Relaxed structures: PdV2Te6

In a sheet of PdV2Te6, one V atom in 6 was replaced by W or Ir. All runs used one cell of 27 atoms, in which the atoms and the in-plane lattice relaxed.

A sheet of PdV2Te6, relaxed in PBEsol:
27
Lattice="9.6941 0 0 -4.847 9.9245 0 0 0 16.7596" pbc="T T F"
Te -1.616 5.336 6.326
Te 1.616 5.336 6.326
Te 4.847 5.336 6.326
Te -3.231 8.466 6.774
Te 0 8.466 6.774
Te 3.231 8.466 6.774
Te 0 2.264 6.935
Te 3.231 2.264 6.935
Te 6.463 2.264 6.935
V 0 6.104 8.281
V 3.231 6.104 8.281
V 6.463 6.104 8.281
Pd 0 0 8.38
Pd 3.231 0 8.38
Pd 6.463 0 8.38
V -1.616 3.82 8.479
V 1.616 3.82 8.479
V 4.847 3.82 8.479
Te -1.616 7.66 9.825
Te 1.616 7.66 9.825
Te 4.847 7.66 9.825
Te 1.616 1.459 9.986
Te 4.847 1.459 9.986
Te 8.078 1.459 9.986
Te 0 4.588 10.433
Te 3.231 4.588 10.433
Te 6.463 4.588 10.433

A sheet of PdV2Te6, relaxed in r2SCAN:
27
Lattice="9.9469 0 0 -4.9735 10.0287 0 0 0 16.7596" pbc="T T F"
Te -1.658 5.412 6.353
Te 1.658 5.412 6.353
Te 4.973 5.412 6.353
Te -3.316 8.617 6.763
Te 0 8.617 6.763
Te 3.316 8.617 6.763
Te 0 2.284 6.924
Te 3.316 2.284 6.924
Te 6.631 2.284 6.924
V 0 6.201 8.283
V 3.316 6.201 8.283
V 6.631 6.201 8.283
Pd 0 0 8.38
Pd 3.316 0 8.38
Pd 6.631 0 8.38
V -1.658 3.828 8.476
V 1.658 3.828 8.476
V 4.973 3.828 8.476
Te -1.658 7.744 9.836
Te 1.658 7.744 9.836
Te 4.973 7.744 9.836
Te 1.658 1.412 9.997
Te 4.973 1.412 9.997
Te 8.289 1.412 9.997
Te 0 4.617 10.407
Te 3.316 4.617 10.407
Te 6.631 4.617 10.407

A sheet of PdV2Te6, relaxed in HSE06 (doubtful: the result may have an error that comes from the set-up or the analysis):
27
Lattice="9.7219 0 0 -4.861 9.9551 0 0 0 16.7596" pbc="T T F"
Te -1.62 5.339 6.328
Te 1.62 5.339 6.328
Te 4.861 5.339 6.328
Te -3.241 8.498 6.775
Te 0 8.498 6.775
Te 3.241 8.498 6.775
Te 0 2.255 6.923
Te 3.241 2.255 6.923
Te 6.481 2.255 6.923
V 0 6.093 8.283
V 3.241 6.093 8.283
V 6.481 6.093 8.283
Pd 0 0 8.38
Pd 3.241 0 8.38
Pd 6.481 0 8.38
V -1.62 3.863 8.477
V 1.62 3.863 8.477
V 4.861 3.863 8.477
Te -1.62 7.7 9.837
Te 1.62 7.7 9.837
Te 4.861 7.7 9.837
Te 1.62 1.457 9.984
Te 4.861 1.457 9.984
Te 8.102 1.457 9.984
Te 0 4.616 10.432
Te 3.241 4.616 10.432
Te 6.481 4.616 10.432

W substituting for V in a sheet of PdV2Te6, 1 in 6, spin-polarized, relaxed in PBEsol (doubtful: the result may have an error that comes from the set-up or the analysis):
27
Lattice="9.7758 0 0 -4.8879 9.9266 0 0 0 16.7596" pbc="T T F"
Te -1.637 5.365 6.335
Te 1.629 5.368 6.29
Te 4.896 5.365 6.335
Te 0.046 8.449 6.778
Te 3.213 8.449 6.778
Te -3.259 8.517 6.842
Te -0.046 2.24 6.913
Te 3.305 2.24 6.913
Te 6.517 2.267 6.956
V 0.017 6.089 8.279
V 3.242 6.089 8.279
V 6.517 6.132 8.29
Pd 6.517 0 8.391
Pd -1.551 9.923 8.378
Pd 4.81 9.923 8.378
V -1.615 3.824 8.474
W 1.629 3.815 8.469
V 4.873 3.824 8.474
Te -1.611 7.669 9.813
Te 1.629 7.652 9.828
Te 4.869 7.669 9.813
Te 1.629 1.391 9.939
Te 4.922 1.479 9.997
Te 8.113 1.479 9.997
Te 6.517 4.596 10.412
Te -0.027 4.578 10.453
Te 3.286 4.578 10.453

Ir substituting for V in a sheet of PdV2Te6, 1 in 6, spin-polarized, relaxed in PBEsol (doubtful: the cells may differ in a second way, such as a distortion that only some of them made, so their differences needn't come from the stated change):
27
Lattice="10.7236 0 0 -5.3618 9.6157 0 0 0 16.7596" pbc="T T F"
Te -1.809 5.34 6.416
Te 1.787 5.326 6.431
Te 5.384 5.34 6.416
Te 7.149 2.218 6.871
Te 0.003 8.265 6.91
Te 3.572 8.265 6.91
Te -0.097 2.341 7.037
Te 3.672 2.341 7.037
Te -3.575 8.295 6.96
V -0.006 5.922 8.289
V 3.581 5.922 8.289
V 7.149 5.955 8.334
Pd 3.63 0.019 8.389
Pd 10.668 0.019 8.389
Ir 1.787 3.624 8.432
Pd 1.787 9.59 8.359
V -2.021 3.659 8.47
V 5.595 3.659 8.47
Te 1.787 1.321 9.756
Te -1.767 7.346 9.772
Te 1.787 7.316 9.771
Te 5.341 7.346 9.772
Te 5.432 1.338 9.895
Te 8.866 1.338 9.895
Te -0.058 4.268 10.258
Te 3.632 4.268 10.258
Te 7.149 4.362 10.47

Ir substituting for V in a sheet of PdV2Te6, 1 in 6, spin-polarized, relaxed in r2SCAN (doubtful):
27
Lattice="11.2432 0 0 -5.6216 9.7073 0 0 0 16.7596" pbc="T T F"
Te 1.874 5.375 6.452
Te -1.846 5.413 6.575
Te 5.594 5.413 6.575
Te 7.495 2.17 6.787
Te -0.003 2.311 6.945
Te 3.751 2.311 6.945
Te -3.748 8.545 6.85
Te -0.003 8.485 6.912
Te 3.751 8.485 6.912
V 7.495 6.239 8.348
Pd -0.002 0.016 8.37
Pd 3.75 0.016 8.37
V 5.779 3.49 8.413
V 9.211 3.49 8.413
Ir 1.874 3.575 8.401
V 0.171 6.11 8.351
V 3.577 6.11 8.351
Pd 1.874 9.691 8.396
Te 1.874 1.276 9.794
Te -1.788 7.46 9.835
Te 5.536 7.46 9.835
Te 5.628 1.164 9.914
Te 9.363 1.164 9.914
Te 1.874 7.482 9.935
Te -0.016 4.278 10.181
Te 3.764 4.278 10.181
Te 7.495 4.388 10.297

Ir substituting for V in a sheet of PdV2Te6, 1 in 6, spin-polarized, relaxed in HSE06 (doubtful):
27
Lattice="11.108 0 0 -5.554 9.6064 0 0 0 16.7596" pbc="T T F"
Te 1.851 5.305 6.432
Te -1.825 5.331 6.572
Te 5.528 5.331 6.572
Te 7.405 2.161 6.797
Te -3.703 8.424 6.758
Te 0.026 2.265 6.917
Te 3.677 2.265 6.917
Te -0.011 8.42 6.897
Te 3.713 8.42 6.897
V 0.193 6.073 8.33
V 3.51 6.073 8.33
V 7.405 6.207 8.334
Ir 1.851 3.536 8.411
Pd -5.512 9.602 8.352
Pd -1.894 9.602 8.352
Pd 1.851 9.595 8.395
V -1.94 3.434 8.457
V 5.642 3.434 8.457
Te 1.851 1.286 9.806
Te 5.509 1.104 9.921
Te 9.302 1.104 9.921
Te -1.747 7.392 9.865
Te 5.45 7.392 9.865
Te 1.851 7.434 9.984
Te 0.009 4.273 10.213
Te 3.694 4.273 10.213
Te 7.405 4.362 10.29
